Relaxed structures: NbMoCo6

In NbMoCo6, one Co atom in 18 (site 2 of 2) was replaced by Pt or Au. All runs used one cell of 24 atoms, in which the atoms and the lattice relaxed.

Pt substituting for Co (site 2 of 2) in NbMoCo6 (P-6m2), 1 in 18, spin-polarized, relaxed in r2SCAN (VASP) (doubtful: the cells may be in different spin or electronic states, so their differences needn't come from the stated change):
24
Lattice="5.1232 0.0086 4.1568 -2.5541 4.4411 4.1568 -2.5687 -4.4492 4.1564" pbc="T T T"
Co -0.001 -1.404 2.076
Co -1.226 0.708 2.078
Co 1.215 0.703 2.081
Co -2.556 -3.023 4.16
Co -1.229 -0.724 4.154
Co 1.249 -0.737 4.152
Co 3.876 -0.71 4.151
Co -0.001 1.44 4.162
Nb 2.523 1.416 4.151
Nb -2.519 1.548 4.162
Mo 2.605 -1.496 6.172
Co -0.026 -1.43 6.207
Co -1.23 0.709 6.231
Co 1.216 0.732 6.205
Mo -0.002 2.968 6.235
Mo -2.525 -1.516 6.298
Co -3.86 -0.721 8.318
Co -1.287 -0.735 8.322
Pt 1.251 -0.722 8.313
Nb -2.557 1.477 8.313
Co -0.006 1.482 8.304
Co -0.025 -1.418 10.422
Co -1.229 0.712 10.395
Co 1.226 0.738 10.42

Pt substituting for Co (site 2 of 2) in NbMoCo6 (P-6m2), 1 in 18, spin-polarized, relaxed in PBEsol (VASP):
24
Lattice="5.092 0.0128 4.0893 -2.5349 4.4162 4.0893 -2.5566 -4.4282 4.0888" pbc="T T T"
Co 0 -1.386 2.046
Co -1.207 0.697 2.045
Co 1.201 0.693 2.043
Co -2.55 -3.013 4.091
Nb -0.012 -2.945 4.089
Co -1.222 -0.714 4.087
Co 1.227 -0.726 4.084
Co 3.86 -0.694 4.083
Co -0.004 1.421 4.095
Nb 2.51 1.416 4.082
Nb -2.506 1.535 4.096
Mo 2.59 -1.49 6.073
Co -0.023 -1.411 6.102
Co -1.209 0.697 6.13
Co 1.209 0.725 6.104
Mo 0.009 2.948 6.134
Mo -2.506 -1.51 6.194
Co -3.85 -0.711 8.183
Co -1.274 -0.724 8.187
Pt 1.235 -0.712 8.178
Co -0.01 1.466 8.169
Co -1.208 0.699 10.226
Co -0.023 -1.408 10.253
Co 1.211 0.726 10.254

Au substituting for Co (site 2 of 2) in NbMoCo6 (P-6m2), 1 in 18, spin-polarized, relaxed in r2SCAN (VASP) (doubtful: the cells may be in different spin or electronic states, so their differences needn't come from the stated change):
24
Lattice="5.1239 0.015 4.1873 -2.549 4.4449 4.1873 -2.5738 -4.458 4.1859" pbc="T T T"
Co -0.003 -1.404 2.089
Co -1.232 0.712 2.093
Co 1.215 0.705 2.098
Co -2.563 -3.028 4.189
Nb -0.009 -2.967 4.186
Co -1.233 -0.724 4.184
Co 1.249 -0.743 4.176
Co 3.876 -0.701 4.177
Co -0.003 1.44 4.198
Nb 2.503 1.395 4.176
Nb -2.506 1.58 4.198
Mo 2.621 -1.501 6.184
Co -0.024 -1.438 6.241
Co 1.221 0.735 6.239
Co -1.235 0.708 6.28
Mo 0 2.974 6.281
Mo -2.512 -1.532 6.376
Co -3.855 -0.723 8.384
Co -1.3 -0.744 8.39
Au 1.25 -0.72 8.374
Co -0.004 1.501 8.357
Co -0.024 -1.423 10.509
Co -1.229 0.718 10.467
Co 1.235 0.743 10.506

Au substituting for Co (site 2 of 2) in NbMoCo6 (P-6m2), 1 in 18, spin-polarized, relaxed in PBEsol (VASP):
24
Lattice="5.0959 0.0202 4.1054 -2.5305 4.4233 4.1054 -2.5651 -4.4429 4.105" pbc="T T T"
Co -0.001 -1.388 2.055
Co -1.215 0.702 2.053
Co 1.201 0.695 2.05
Co -2.558 -3.028 4.11
Nb -0.023 -2.948 4.105
Co -1.222 -0.714 4.1
Co 1.229 -0.731 4.098
Co 3.859 -0.685 4.099
Co -0.007 1.424 4.112
Nb 2.494 1.405 4.094
Nb -2.5 1.561 4.117
Mo 2.608 -1.499 6.068
Co -0.027 -1.421 6.112
Co 1.215 0.732 6.114
Mo -2.493 -1.528 6.248
Co -1.212 0.695 6.157
Mo 0.017 2.953 6.158
Co -3.848 -0.718 8.218
Co -1.291 -0.73 8.225
Au 1.239 -0.715 8.211
Co -0.013 1.483 8.196
Co -0.026 -1.418 10.307
Co -1.208 0.703 10.264
Co 1.218 0.735 10.309
